Relaxed structures: MnPTe3

In MnPTe3, every Mn atom was replaced by Fe, Ni, Zn or Cd. Each began in the structure of MnPTe3, and the atoms and the lattice relaxed within its symmetry.

FePTe3 (R-3), relaxed in rev-vdW-DF2 (VASP):
{"group": "R-3", "cell": {"a": 6.826, "c": 17.309}, "sites": [["Fe", "6c", 0, 0, 0.1651], ["P", "6c", 0, 0, 0.4375], ["Te", "18f", 0.0014, 0.387, 0.4167]]}

ZnPTe3 (R-3), held on the lattice of MnPTe3, relaxed in rev-vdW-DF2 (VASP):
{"group": "R-3", "cell": {"a": 6.894, "c": 17.956}, "sites": [["P", "6c", 0, 0, 0.4396], ["Te", "18f", 0.0087, 0.653, 0.5953], ["Zn", "6c", 0, 0, 0.1718]]}
